Orthorhombic ZrTaNbMoS8 from first principles

ZrTaNbMoS8 was modelled from ZrTa2MoS8 (Pmm2; itself made from MoS2 by substitution) by replacing 50% of the Ta by Nb in an ordered pattern.

Structure relaxed by r2SCAN+D3(BJ) in our DFT code. Relaxed separately: the hybrid HSE06+D3(BJ) (our DFT code) and rVV10 (our DFT code).

Computing times, on virtual CPUs of a shared AMD EPYC server
Method | k-points | One run
r2SCAN+D3(BJ) (our DFT code) | 10×3×6 | 2.7 min on 2 CPUs
rVV10 (our DFT code) | 10×3×6 | 2.4 min on 1 CPU
r2SCAN+rVV10 (our DFT code) | 10×3×6 | 89 s on 2 CPUs
SCAN+rVV10 (VASP) | 10×3×6 | not given
HSE06+D3(BJ) (our DFT code) | 10×3×6 | 2.2 min on 12 CPUs
PBEsol+DMFT (w2dynamics) | 10×6×4 | not given
One run is the wall time to compute the 12-atom cell from scratch, at fixed geometry with those k-points, plus any analysis of its bands, orbitals and charges, which differs between methods. DMFT's k-points and times are for primitive cells, which can have fewer atoms, and one run covers its bands and all the iterations of its loop.

The formation energy's elemental references include the S8 molecule. HSE06+D3(BJ) (our DFT code): In tests on layered crystals, this functional made a layer's own lattice about 1% too small, and put the layers about 3% too close. HSE06+D3(BJ) tends to make a metal's bands too wide and its moments too large, so a GGA is often nearer to measurement. The spins were started parallel, and another order may lie lower. A review of the runs doubts the spin moment per atom from SCAN+rVV10 (VASP), as a missing or small moment may come from starting with too little spin, or none.

The crystal is orthorhombic (Pmm2). Its primitive cell in fractional coordinates:
a, b, c = 3.341, 12.268, 5.82 Å; α, β, γ = 90°, 90°, 90°
S 0.5 0.3757 0.8373
S 0 0.1269 0.6738
S 0.5 0.6243 0.8373
S 0 0.8731 0.6738
S 0 0.378 0.3308
S 0.5 0.1324 0.1578
S 0 0.622 0.3308
S 0.5 0.8676 0.1578
Zr 0 0 0.3234
Mo 0.5 0.5 0.1654
Nb 0.5 0 0.8408
Ta 0 0.5 0.671

Formation energy (eV/atom): r2SCAN+D3(BJ) gives −1.276, HSE06+D3(BJ) gives −1.267, rVV10 gives −1.154
Spin moment per atom (μB): r2SCAN+D3(BJ) gives 0.08, HSE06+D3(BJ) gives 0.06, rVV10 gives 0.08
Volume per atom (Å³): r2SCAN+D3(BJ) gives 19.88, HSE06+D3(BJ) gives 18.63, rVV10 gives 20.43
Bulk modulus (GPa): r2SCAN+D3(BJ) gives 51, rVV10 gives 50

It has no band gap in r2SCAN+D3(BJ). It has none in HSE06+D3(BJ) either. In VASP, rVV10 converged to another spin state. Dynamical mean-field theory (PBEsol+DMFT in w2dynamics; U = 3.2 eV and J = 0.53 eV on Mo d; U = 3 eV and J = 0.48 eV on Nb d; a static U of 3 eV on S p) describes the paramagnet at 600 K. Such results depend on U and J, and some true Mott insulators stay metals. The paramagnet is a Fermi liquid. It has a mass enhancement of 1.2 and no large unscreened d moment.

At 0 K, rVV10 finds no imaginary vibration at the zone centre.